Monoclinic Mg6CdHgF16 from first principles

Mg6CdHgF16 was modelled from Mg3CdF8 (P2/m; itself made from MgF2 by substitution) by replacing 50% of the Cd by Hg in an ordered pattern.

How was it computed?
Structure relaxed by r2SCAN in the program VASP. Also run on that structure: the hybrid HSE06@PBE (GPAW). Relaxed separately: PBEsol (VASP).

Computing times, on virtual CPUs of a shared server
Method | k-points | One run
r2SCAN (VASP) | 4×4×4 | not given
r2SCAN (GPAW) | 4×4×4 | 24 min on 8 CPUs
PBEsol (VASP) | 4×4×4 | not given
GLLB-SC (GPAW) | 4×4×4 | 5 min on 8 CPUs
HSE06@PBE (GPAW) | 2×2×2 | 17 min on 4 CPUs
One run is the wall time to compute the 24-atom cell from scratch, at fixed geometry with those k-points, plus any analysis of its bands, orbitals and charges, which differs between methods.

Spin-orbit coupling is left out of the properties listed below, though the crystal holds Hg.

Where are the atoms?
Monoclinic, C2/m (No. 12), with a = 9.400 Å, b = 6.242 Å, c = 10.815 Å, β = 115.2°
F 4i (0.555, 0, 0.3138), 4i (0.062, 0, 0.3217), 8j (0.320, 0.259, 0.3826), 4i (0.666, 0, 0.1389), 4i (0.170, 0, 0.1421), 8j (0.392, 0.253, 0.0891)
Mg 8j (0.111, 0.249, 0.2287), 4i (0.252, 0, 0.0012)
Hg 2d (0, 1/2, 1/2)
Cd 2c (0, 0, 1/2)

Mg has 6 F at 1.96 to 2.02 Å; Cd has 6 F at 2.22 to 2.24 Å; Hg has 6 F at 2.28 to 2.29 Å.

What is known of its stability?
At 0 K, the machine-learned potential SevenNet-l3i5 finds no imaginary vibration at the zone centre.

What does the calculation predict?
Method | Band gap (eV) | Formation energy (eV/atom) | Volume per atom (Å³) | Harmonic-mean electron mass (m_e)
r2SCAN | 3.98 | −3.378 | 11.96 | 1.018
HSE06@PBE | 5.48 | n/a | n/a | n/a
PBEsol | 3.32 | −3.091 | 12.10 | 0.897

In r2SCAN the gap is direct in this ordered cell; the valence edge is mainly F p and Hg d; the conduction edge is mainly Hg s and F p.